Tetragonal Sr3CuFe2O6 from first principles

The starting structure is that of SrFeO2 (P4/mmm), with 1/3 of the Fe replaced by Cu in one ordered arrangement.

PBE: plane-wave DFT (VASP), gave the structure
MACE-MPA-0: machine-learned potential, relaxed for itself

Computing times, on virtual CPUs of a shared server
Method | k-points | One run
PBE (VASP) | 8×8×3 | 3.7 min on 12 CPUs
MACE-MPA-0 | n/a | under 1 s on 1 CPU
One run is the wall time to compute the 12-atom cell from scratch, at fixed geometry with those k-points, plus any analysis of its bands, orbitals and charges, which differs between methods.

The density of states is a broadened average over interpolated bands, and can be 20% or more from the value at the Fermi level itself. PBE often misses the gap of magnetic compounds like this one. The spins were started parallel, and another order may lie lower. The k-mesh alone can make changes of about 3% in the density of states, so its trend here is hardly resolved.

data_Sr3CuFe2O6
_symmetry_space_group_name_H-M 'P4/mmm'
_symmetry_Int_Tables_number 123
_cell_length_a 3.944
_cell_length_b 3.944
_cell_length_c 10.626
_cell_angle_alpha 90
_cell_angle_beta 90
_cell_angle_gamma 90
loop_
_atom_site_label
_atom_site_fract_x
_atom_site_fract_y
_atom_site_fract_z
O1 0 0.5 0
O2 0 0.5 0.3341
Fe1 0 0 0.3355
Cu1 0 0 0
Sr1 0.5 0.5 0.1584
Sr2 0.5 0.5 0.5

Formation energy (eV/atom): PBE gives −1.870
Spin moment per atom (μB): PBE gives 0.55
Volume per atom (Å³): PBE gives 13.77, MACE-MPA-0 gives 14.22
Bulk modulus (GPa): MACE-MPA-0 gives 93
Density of states within 0.4 eV of E_F (states/eV per atom): PBE gives 0.38

It has no band gap in PBE, and the states at the Fermi level are mainly Fe d.

At 0 K, MACE-MPA-0 finds no imaginary vibration in a supercell of 48 atoms.